Relaxed structures: Cd7HgS7Se

In Cd7HgS7Se, one Cd atom in 14 (site 4 of 5) was replaced by Al or Ga. All runs used one cell of 32 atoms, in which the atoms and the lattice relaxed.

Cd7HgS7Se (Cm), relaxed in r2SCAN:
{"group": "Cm", "cell": {"a": 13.629, "b": 8.377, "c": 9.954, "beta": 133.2}, "sites": [["Cd", "2a", 0.0832, 0.5, 0.1758], ["Cd", "2a", 0.0853, 0, 0.1667], ["Cd", "2a", 0.1674, 0, 0.833], ["Cd", "4b", 0.3298, 0.2568, 0.6617], ["Cd", "4b", 0.4151, 0.2511, 0.3328], ["Hg", "2a", 0.1735, 0.5, 0.8359], ["S", "2a", 0.3923, 0, 0.1681], ["S", "2a", 0.4003, 0.5, 0.1716], ["S", "2a", 0.4795, 0.5, 0.8337], ["S", "4b", 0.1438, 0.2481, 0.6637], ["S", "4b", 0.2276, 0.2508, 0.3321], ["Se", "2a", 0.4779, 0, 0.8347]]}

Cd7HgS7Se (Cm), relaxed in PBEsol:
{"group": "Cm", "cell": {"a": 13.514, "b": 8.299, "c": 9.865, "beta": 133.23}, "sites": [["Cd", "2a", 0.3344, 0, 0.1671], ["Cd", "2a", 0.407, 0, 0.8239], ["Cd", "2a", 0.4184, 0.5, 0.8332], ["Cd", "4b", 0.0823, 0.2512, 0.6672], ["Cd", "4b", 0.1681, 0.2431, 0.3384], ["Hg", "2a", 0.3379, 0.5, 0.1643], ["S", "2a", 0.1459, 0, 0.1662], ["S", "2a", 0.2241, 0, 0.8318], ["S", "2a", 0.2288, 0.5, 0.8286], ["S", "4b", 0.3956, 0.2493, 0.668], ["S", "4b", 0.4802, 0.2482, 0.3362], ["Se", "2a", 0.1433, 0.5, 0.1652]]}

Cd7HgS7Se (Cm), relaxed in r2SCAN+D3(BJ):
{"group": "Cm", "cell": {"a": 13.563, "b": 8.333, "c": 9.903, "beta": 133.21}, "sites": [["Cd", "2a", 0.3326, 0.5, 0.1671], ["Cd", "2a", 0.4146, 0.5, 0.8333], ["Cd", "2a", 0.4171, 0, 0.8241], ["Cd", "4b", 0.085, 0.2488, 0.6672], ["Cd", "4b", 0.1703, 0.2431, 0.3383], ["Hg", "2a", 0.3263, 0, 0.1638], ["S", "2a", 0.0203, 0, 0.1663], ["S", "2a", 0.0994, 0, 0.8283], ["S", "2a", 0.1079, 0.5, 0.8319], ["S", "4b", 0.2724, 0.2492, 0.668], ["S", "4b", 0.3562, 0.2519, 0.3364], ["Se", "2a", 0.0221, 0.5, 0.1652]]}

Al substituting for Cd (site 4 of 5) in Cd7HgS7Se (Cm), 1 in 14, relaxed in r2SCAN:
32
Lattice="0.0139 -8.3452 0.0217 -0.0094 4.1914 -7.2742 13.5962 -0.0227 0.0046" pbc="T T T"
Cd 0.081 -4.157 -6.045
S 11.137 -4.172 -5.997
Cd 6.695 -4.143 -5.951
Cd 6.786 -0.038 -6.035
S 11.024 -0.011 -6.039
Cd 13.565 -0.001 -5.985
S 4.088 -3.984 -5.93
S 4.187 -0.174 -5.879
S 7.595 2.094 -4.89
Cd 10.169 2.098 -4.874
S 1.091 -2.054 -4.845
Al 3.395 -2.057 -4.829
S 7.663 -2.096 -4.837
Cd 10.211 -2.105 -4.84
S 0.84 2.099 -4.831
Cd 3.368 2.071 -4.789
S 4.149 -2.043 -2.665
Cd 6.735 -2.165 -2.486
S 11.092 -2.122 -2.457
Cd 0.031 -2.02 -2.454
S 4.338 -6.278 -2.439
S 10.969 -6.269 -2.429
Cd 13.494 -6.332 -2.438
Cd 6.89 -6.217 -2.439
Cd 3.407 0.051 -1.256
Se 0.804 -4.18 -1.197
Hg 3.465 -4.203 -1.192
S 7.632 -4.151 -1.173
Cd 10.221 -4.167 -1.195
Hg 10.249 -0.056 -1.166
S 0.864 0.031 -1.216
Se 7.562 -0.049 -1.172

Al substituting for Cd (site 4 of 5) in Cd7HgS7Se (Cm), 1 in 14, relaxed in PBEsol:
32
Lattice="0.0123 -8.2727 0.0102 -0.0068 4.1452 -7.1897 13.5034 -0.02 0.0012" pbc="T T T"
Cd 0.071 -4.127 -5.982
Cd 6.74 -0.038 -5.972
S 10.95 -0.014 -5.972
Cd 6.652 -4.113 -5.894
S 11.055 -4.138 -5.941
S 4.072 -3.976 -5.882
S 4.162 -0.161 -5.852
Cd 13.468 -0.004 -5.912
S 7.61 -2.081 -4.792
Cd 10.137 -2.09 -4.791
S 1.068 -2.045 -4.796
Al 3.377 -2.048 -4.781
S 0.838 2.077 -4.775
S 7.552 2.07 -4.838
Cd 10.1 2.075 -4.819
Cd 3.345 2.047 -4.742
S 4.124 -2.05 -2.604
Cd 6.69 -2.144 -2.463
Cd 13.403 -6.274 -2.422
S 4.315 -6.233 -2.421
Cd 6.848 -6.16 -2.422
S 10.899 -6.212 -2.409
S 11.016 -2.099 -2.43
Cd 0.026 -1.994 -2.433
Hg 3.422 -4.201 -1.201
Se 0.8 -4.14 -1.186
S 7.586 -4.114 -1.169
Cd 10.15 -4.129 -1.188
Hg 10.185 -0.05 -1.159
S 0.859 0.032 -1.201
Cd 3.38 0.039 -1.239
Se 7.525 -0.048 -1.164

Al substituting for Cd (site 4 of 5) in Cd7HgS7Se (Cm), 1 in 14, relaxed in r2SCAN+D3(BJ):
32
Lattice="-0.0005 -8.2785 0.0695 -0.0094 4.1995 -7.2893 13.4573 0.0007 0.0184" pbc="T T T"
Cd 0.077 -4.126 -6.032
S 11 -4.136 -5.981
Cd 6.718 -0.013 -6.027
S 10.901 0.003 -6.046
Cd 13.434 0.026 -6.037
Cd 6.603 -4.084 -5.926
S 4.013 -3.939 -5.915
S 4.15 -0.139 -5.754
S 0.816 2.08 -4.855
S 7.493 2.112 -4.878
Cd 10.049 2.096 -4.881
S 7.583 -2.053 -4.816
Cd 10.113 -2.07 -4.827
S 1.032 -2.029 -4.833
Al 3.318 -2.031 -4.823
Cd 3.328 2.112 -4.718
S 4.117 -1.9 -2.709
Cd 6.676 -2.129 -2.468
Cd 13.354 -6.272 -2.4
Cd 6.722 -6.151 -2.4
S 10.838 -6.222 -2.405
Cd 0.039 -2.074 -2.423
S 10.967 -2.113 -2.448
S 4.207 -6.063 -2.317
Cd 3.361 0.149 -1.27
Se 0.879 -4.194 -1.196
Cd 10.1 -4.134 -1.171
S 0.836 0.005 -1.228
Se 7.481 -0.012 -1.169
Hg 10.156 -0.045 -1.172
S 7.536 -4.103 -1.141
Hg 3.589 -3.804 -0.972

Ga substituting for Cd (site 4 of 5) in Cd7HgS7Se (Cm), 1 in 14, relaxed in r2SCAN:
32
Lattice="0.0097 -8.3542 0.0186 -0.0076 4.1932 -7.2752 13.5962 -0.0157 0.0052" pbc="T T T"
Cd 0.067 -4.169 -6.049
Cd 6.704 -4.152 -5.957
S 11.121 -4.172 -6.001
S 4.105 -4.017 -5.952
Cd 6.791 -0.026 -6.04
S 11.018 -0.006 -6.041
Cd 13.561 -0.002 -5.985
S 4.193 -0.143 -5.92
S 7.602 2.098 -4.88
Cd 10.173 2.103 -4.868
S 1.046 -2.066 -4.847
Ga 3.394 -2.06 -4.832
S 7.653 -2.092 -4.839
Cd 10.204 -2.1 -4.84
S 0.841 2.096 -4.837
Cd 3.375 2.082 -4.811
S 4.157 -2.059 -2.622
Cd 6.744 -2.161 -2.478
S 11.082 -2.117 -2.454
Cd 0.024 -2.026 -2.455
S 4.309 -6.28 -2.44
S 10.985 -6.267 -2.431
Cd 13.513 -6.336 -2.441
Cd 6.862 -6.219 -2.439
Se 0.811 -4.185 -1.197
Hg 3.469 -4.195 -1.19
S 7.634 -4.158 -1.178
Cd 10.221 -4.17 -1.198
S 0.863 0.023 -1.214
Cd 3.412 0.041 -1.241
Se 7.57 -0.037 -1.176
Hg 10.254 -0.041 -1.172

Ga substituting for Cd (site 4 of 5) in Cd7HgS7Se (Cm), 1 in 14, relaxed in PBEsol:
32
Lattice="0.0079 -8.2812 0.0091 -0.0054 4.1484 -7.1967 13.4913 -0.0128 0.0027" pbc="T T T"
Cd 0.058 -4.137 -5.99
Cd 6.739 -0.025 -5.981
S 10.932 -0.007 -5.98
Cd 6.654 -4.12 -5.903
S 11.029 -4.137 -5.949
S 4.084 -4.006 -5.904
S 4.165 -0.126 -5.887
Cd 13.452 -0.004 -5.919
S 1.019 -2.055 -4.801
S 7.592 -2.076 -4.796
Cd 10.122 -2.084 -4.795
Ga 3.371 -2.047 -4.786
S 0.836 2.074 -4.787
Cd 3.35 2.059 -4.765
S 7.55 2.075 -4.83
Cd 10.095 2.082 -4.817
S 4.13 -2.056 -2.566
Cd 6.694 -2.141 -2.456
Cd 13.412 -6.28 -2.426
S 4.277 -6.232 -2.42
Cd 6.809 -6.163 -2.423
S 10.904 -6.21 -2.413
S 10.994 -2.096 -2.43
Cd 0.019 -2.004 -2.434
Hg 3.434 -4.175 -1.196
Se 0.806 -4.148 -1.188
S 7.579 -4.122 -1.174
Cd 10.139 -4.133 -1.191
S 0.857 0.021 -1.2
Cd 3.384 0.03 -1.222
Se 7.526 -0.037 -1.168
Hg 10.183 -0.036 -1.166

Ga substituting for Cd (site 4 of 5) in Cd7HgS7Se (Cm), 1 in 14, relaxed in r2SCAN+D3(BJ):
32
Lattice="-0.0027 -8.2889 0.0735 -0.0077 4.2082 -7.3011 13.4607 0.0043 0.0171" pbc="T T T"
S 10.899 0.016 -6.05
Cd 0.068 -4.127 -6.036
S 10.994 -4.124 -5.978
Cd 6.723 0.012 -6.038
Cd 13.433 0.032 -6.023
Cd 6.613 -4.075 -5.928
S 4.028 -3.96 -5.933
S 4.145 -0.112 -5.851
S 0.82 2.091 -4.86
S 7.504 2.131 -4.879
Cd 10.06 2.112 -4.881
Cd 10.103 -2.054 -4.826
S 1.009 -2.031 -4.838
Ga 3.337 -2.015 -4.819
S 7.57 -2.032 -4.814
Cd 3.339 2.115 -4.765
S 4.113 -1.963 -2.646
Cd 6.683 -2.116 -2.457
Cd 13.373 -6.274 -2.4
S 10.854 -6.218 -2.402
Cd 6.735 -6.146 -2.396
Cd 0.032 -2.055 -2.435
S 10.962 -2.102 -2.447
S 4.209 -6.118 -2.345
Cd 3.37 0.117 -1.254
Se 0.851 -4.18 -1.185
Cd 10.111 -4.13 -1.17
S 0.838 0.011 -1.224
Se 7.492 0.004 -1.165
Hg 10.168 -0.027 -1.167
S 7.545 -4.099 -1.141
Hg 3.546 -3.908 -1.033
